Computed properties of Na2SiTeO6 (R3)

The starting structure is a calculated one, made by putting other elements into a structure from the Materials Project or the Crystallography Open Database and relaxing it with the learned potential PET-OMat.

r2SCAN: meta-GGA DFT (our DFT code), gave the structure
HSE06: hybrid DFT (our DFT code), at the r2SCAN geometry
PBEsol: plane-wave DFT (our DFT code), relaxed for itself

Computing times, on virtual CPUs of a shared AMD EPYC server
Method | k-points | One run
r2SCAN (our DFT code) | 6×6×6 | 37 s on 1 CPU
PBEsol (our DFT code) | 6×6×6 | 25 s on 1 CPU
r2SCAN+D3(BJ) (our DFT code) | 6×6×6 | 29 s on 1 CPU
M11-L (VASP) | 6×6×6 | not given
ωB97X (VASP) | 4×4×4 | not given
HSE06 (our DFT code) | 4×4×4 | 70 s on 1 CPU
RPA@r2SCAN (VASP) | n/a | not given
HSE06+BSE (VASP) | 7×7×7 | not given
One run is the wall time to compute the 10-atom cell from scratch, at fixed geometry with those k-points, plus any analysis of its bands, orbitals and charges, which differs between methods. The time of a method with +BSE in its name includes its semilocal bands and screening, but not the run whose gap it borrows. The RPA's time for a cell covers about twenty starts of its program, on the primitive cell and several k-meshes, which count as one run.

Spin-orbit coupling is left out of the properties listed below, though the crystal holds Te.

The crystal is trigonal (R3). Its primitive cell in POSCAR format:
Na2SiTeO6
1.0
2.4912 1.4383 5.2883
-2.4912 1.4383 5.2883
0 -2.8766 5.2883
O Na Si Te
6 2 1 1
Direct
0.4119 0.1887 0.7818
0.1887 0.7818 0.4119
0.7818 0.4119 0.1887
0.3212 0.5559 0.9021
0.5559 0.9021 0.3212
0.9021 0.3212 0.5559
0.002 0.002 0.002
0.718 0.718 0.718
0.5231 0.5231 0.5231
0.1976 0.1976 0.1976

Property | r2SCAN | HSE06 | PBEsol
Band gap (eV) | 4.12 | 5.26 | 3.24
Formation energy (eV/atom) | −1.973 | n/a | −1.882
Volume per atom (Å³) | 11.37 | n/a | 11.53
Mean static permittivity | 7.3 | n/a | 7.9
Bulk modulus (GPa) | n/a | n/a | 93
Harmonic-mean electron mass (m_e) | 0.536 | n/a | 0.511

In r2SCAN the gap is indirect; the valence edge is mainly O p. ωB97X typically makes a semiconductor's gap 4.2 eV too wide. The hybrid ωB97X in the program VASP disagrees on the band gap, giving 10.33 eV. Excitons were added by the Bethe-Salpeter equation (HSE06+BSE, in VASP), on r2SCAN bands moved rigidly to the gap of HSE06. In tests, such excitons' binding energies lay 10 to 90% above those of published calculations. The ions are held still. In a polar crystal their screening weakens the real binding, at times severalfold if it is well under 1 eV. The equation's k-mesh and limited bands can put its refractive index 5% off, or 10% near the absorption edge. HSE06's gap is often 1 to 3 eV too narrow in a wide-gap crystal, and about 1 eV in a thin film, which puts the excitons too low by as much, and an index up to 15% too high. In HSE06+BSE, the lowest direct exciton's binding energy is 1.52 eV, the lowest bright exciton's energy is 4.43 eV and the mean refractive index at 589 nm is 1.80. The binding energy counts from the smallest direct gap, and that exciton is dark or weak.

At 0 K, r2SCAN finds no imaginary vibration at the zone centre. The RPA's numerical error is about 5 meV per atom in a crystal with a clear gap and 15 in one without, or at times three times that, so it doesn't resolve smaller differences. In RPA@r2SCAN (VASP), at the r2SCAN geometry, this crystal's formation energy from the elements is −2.030 eV/atom.